Relaxed structures: PdTe2

In PdTe2, one Pd atom in 9 was replaced by Al, Ga or Au. All runs used one cell of 27 atoms, in which the atoms and the lattice relaxed.

PdTe2 (P-3m1), relaxed in r2SCAN+SOC (our DFT code):
{"group": "P-3m1", "cell": {"a": 4.067, "c": 5.255}, "sites": [["Pd", "1a", 0, 0, 0], ["Te", "2d", "1/3", "2/3", 0.2616]]}

PdTe2 (P-3m1), relaxed in HSE03 (our DFT code):
{"group": "P-3m1", "cell": {"a": 4.064, "c": 5.125}, "sites": [["Pd", "1a", 0, 0, 0], ["Te", "2d", "1/3", "2/3", 0.7367]]}

PdTe2 (P-3m1), relaxed in rev-vdW-DF2 (CP2K):
{"group": "P-3m1", "cell": {"a": 4.107, "c": 5.295}, "sites": [["Pd", "1a", 0, 0, 0], ["Te", "2d", "1/3", "2/3", 0.2662]]}

Al substituting for Pd in PdTe2 (P-3m1), 1 in 9, relaxed in r2SCAN (our DFT code):
{"group": "R-3m", "cell": {"a": 12.185, "c": 15.923}, "sites": [["Al", "3a", 0, 0, 0], ["Pd", "6c", 0, 0, 0.3331], ["Pd", "18f", 0, 0.3323, 0], ["Te", "18h", 0.1104, 0.5552, 0.2478], ["Te", "18h", 0.1109, 0.5555, 0.9132], ["Te", "18h", 0.1111, 0.5555, 0.5775]]}

Al substituting for Pd in PdTe2 (P-3m1), 1 in 9, relaxed in PBEsol (our DFT code):
{"group": "R-3m", "cell": {"a": 12.097, "c": 15.358}, "sites": [["Al", "3a", 0, 0, 0], ["Pd", "6c", 0, 0, 0.3342], ["Pd", "18f", 0, 0.3326, 0], ["Te", "18h", 0.1099, 0.555, 0.5755], ["Te", "18h", 0.1102, 0.5551, 0.2443], ["Te", "18h", 0.111, 0.222, 0.2445]]}

Al substituting for Pd in PdTe2 (P-3m1), 1 in 9, relaxed in HSE03 (our DFT code):
{"group": "R-3m", "cell": {"a": 12.159, "c": 15.648}, "sites": [["Al", "3a", 0, 0, 0], ["Pd", "6c", 0, 0, 0.3333], ["Pd", "18f", 0, 0.332, 0], ["Te", "18h", 0.1102, 0.5551, 0.2475], ["Te", "18h", 0.111, 0.5555, 0.913], ["Te", "18h", 0.111, 0.2219, 0.9102]]}

Al substituting for Pd in PdTe2 (P-3m1), 1 in 9, relaxed in HSE06 (our DFT code):
{"group": "R-3m", "cell": {"a": 12.14, "c": 15.668}, "sites": [["Al", "3a", 0, 0, 0], ["Pd", "6c", 0, 0, 0.3331], ["Pd", "18f", 0, 0.3319, 0], ["Te", "18h", 0.1103, 0.5552, 0.248], ["Te", "18h", 0.1109, 0.2217, 0.9105], ["Te", "18h", 0.1109, 0.5554, 0.9131]]}

Al substituting for Pd in PdTe2 (P-3m1), 1 in 9, relaxed in rev-vdW-DF2 (CP2K):
{"group": "R-3m", "cell": {"a": 12.3, "c": 16.064}, "sites": [["Al", "3a", 0, 0, 0], ["Pd", "6c", 0, 0, 0.3334], ["Pd", "18f", 0, 0.3323, 0], ["Te", "18h", 0.1104, 0.5552, 0.2457], ["Te", "18h", 0.111, 0.5555, 0.9116], ["Te", "18h", 0.111, 0.5555, 0.5768]]}

Ga substituting for Pd in PdTe2 (P-3m1), 1 in 9, relaxed in r2SCAN (our DFT code):
{"group": "R-3m", "cell": {"a": 12.205, "c": 15.83}, "sites": [["Ga", "3a", 0, 0, 0], ["Pd", "6c", 0, 0, 0.3335], ["Pd", "18f", 0, 0.3327, 0], ["Te", "18h", 0.1077, 0.5538, 0.5763], ["Te", "18h", 0.1105, 0.5553, 0.2471], ["Te", "18h", 0.1111, 0.2222, 0.2464]]}

Ga substituting for Pd in PdTe2 (P-3m1), 1 in 9, relaxed in PBEsol (our DFT code):
{"group": "R-3m", "cell": {"a": 12.116, "c": 15.302}, "sites": [["Ga", "3a", 0, 0, 0], ["Pd", "6c", 0, 0, 0.3343], ["Pd", "18f", 0, 0.3329, 0], ["Te", "18h", 0.1069, 0.5534, 0.5748], ["Te", "18h", 0.1104, 0.5552, 0.2441], ["Te", "18h", 0.1109, 0.2217, 0.2445]]}

Ga substituting for Pd in PdTe2 (P-3m1), 1 in 9, relaxed in HSE03 (our DFT code):
{"group": "R-3m", "cell": {"a": 12.182, "c": 15.566}, "sites": [["Ga", "3a", 0, 0, 0], ["Pd", "6c", 0, 0, 0.3336], ["Pd", "18f", 0, 0.3325, 0], ["Te", "18h", 0.1077, 0.5538, 0.5757], ["Te", "18h", 0.1104, 0.5552, 0.247], ["Te", "18h", 0.1111, 0.2222, 0.2462]]}

Ga substituting for Pd in PdTe2 (P-3m1), 1 in 9, relaxed in HSE06 (our DFT code):
{"group": "R-3m", "cell": {"a": 12.163, "c": 15.578}, "sites": [["Ga", "3a", 0, 0, 0], ["Pd", "6c", 0, 0, 0.3335], ["Pd", "18f", 0, 0.3324, 0], ["Te", "18h", 0.1079, 0.5539, 0.5759], ["Te", "18h", 0.1105, 0.5552, 0.2474], ["Te", "18h", 0.1111, 0.5555, 0.9132]]}

Ga substituting for Pd in PdTe2 (P-3m1), 1 in 9, relaxed in rev-vdW-DF2 (CP2K):
{"group": "R-3m", "cell": {"a": 12.333, "c": 15.984}, "sites": [["Ga", "3a", 0, 0, 0], ["Pd", "6c", 0, 0, 0.3337], ["Pd", "18f", 0, 0.3332, 0], ["Te", "18h", 0.1062, 0.5531, 0.5757], ["Te", "18h", 0.1107, 0.5554, 0.2451], ["Te", "18h", 0.111, 0.222, 0.245]]}

Au substituting for Pd in PdTe2 (P-3m1), 1 in 9, relaxed in r2SCAN (our DFT code):
{"group": "R-3m", "cell": {"a": 12.247, "c": 15.682}, "sites": [["Au", "3a", 0, 0, 0], ["Pd", "6c", 0, 0, 0.334], ["Pd", "18f", 0, 0.3342, 0], ["Te", "18h", 0.1036, 0.5518, 0.576], ["Te", "18h", 0.111, 0.222, 0.2468], ["Te", "18h", 0.1111, 0.2221, 0.5791]]}

Au substituting for Pd in PdTe2 (P-3m1), 1 in 9, relaxed in PBEsol (our DFT code):
{"group": "R-3m", "cell": {"a": 12.153, "c": 15.207}, "sites": [["Au", "3a", 0, 0, 0], ["Pd", "6c", 0, 0, 0.3339], ["Pd", "18f", 0, 0.3341, 0], ["Te", "18h", 0.104, 0.552, 0.5746], ["Te", "18h", 0.1109, 0.2219, 0.2446], ["Te", "18h", 0.1111, 0.2222, 0.5771]]}

Au substituting for Pd in PdTe2 (P-3m1), 1 in 9, relaxed in r2SCAN+SOC (our DFT code):
{"group": "R-3m", "cell": {"a": 12.238, "c": 15.78}, "sites": [["Au", "3a", 0, 0, 0], ["Pd", "6c", 0, 0, 0.3339], ["Pd", "18f", 0, 0.3341, 0], ["Te", "18h", 0.1041, 0.552, 0.5764], ["Te", "18h", 0.111, 0.222, 0.2469], ["Te", "18h", 0.1111, 0.2222, 0.5796]]}

Au substituting for Pd in PdTe2 (P-3m1), 1 in 9, relaxed in HSE03 (our DFT code):
{"group": "R-3m", "cell": {"a": 12.231, "c": 15.41}, "sites": [["Au", "3a", 0, 0, 0], ["Pd", "6c", 0, 0, 0.334], ["Pd", "18f", 0, 0.3343, 0], ["Te", "18h", 0.1032, 0.5516, 0.5757], ["Te", "18h", 0.111, 0.222, 0.2467], ["Te", "18h", 0.1111, 0.2221, 0.579]]}

Au substituting for Pd in PdTe2 (P-3m1), 1 in 9, relaxed in HSE06 (our DFT code):
{"group": "R-3m", "cell": {"a": 12.216, "c": 15.409}, "sites": [["Au", "3a", 0, 0, 0], ["Pd", "6c", 0, 0, 0.334], ["Pd", "18f", 0, 0.3343, 0], ["Te", "18h", 0.1031, 0.5516, 0.5758], ["Te", "18h", 0.111, 0.222, 0.247], ["Te", "18h", 0.111, 0.2221, 0.5792]]}

Au substituting for Pd in PdTe2 (P-3m1), 1 in 9, relaxed in rev-vdW-DF2 (CP2K):
{"group": "R-3m", "cell": {"a": 12.362, "c": 15.885}, "sites": [["Au", "3a", 0, 0, 0], ["Pd", "6c", 0, 0, 0.3339], ["Pd", "18f", 0, 0.3343, 0], ["Te", "18h", 0.104, 0.552, 0.5754], ["Te", "18h", 0.111, 0.2219, 0.2452], ["Te", "18h", 0.111, 0.2221, 0.5778]]}
